Relaxed structures: Ni3Ge2

In Ni3Ge2, every Ni atom was replaced by Co or Pd. Each began in the structure of Ni3Ge2, and the atoms and the lattice relaxed within its symmetry.

Pd3Ge2 (P-6m2), held on the lattice of Ni3Ge2, relaxed in PBEsol (VASP):
{"group": "P-6m2", "cell": {"a": 3.874, "c": 4.872}, "sites": [["Ge", "1a", 0, 0, 0], ["Ge", "1d", "1/3", "2/3", 0.5], ["Pd", "1b", 0, 0, 0.5], ["Pd", "2i", "2/3", "1/3", 0.2414]]}
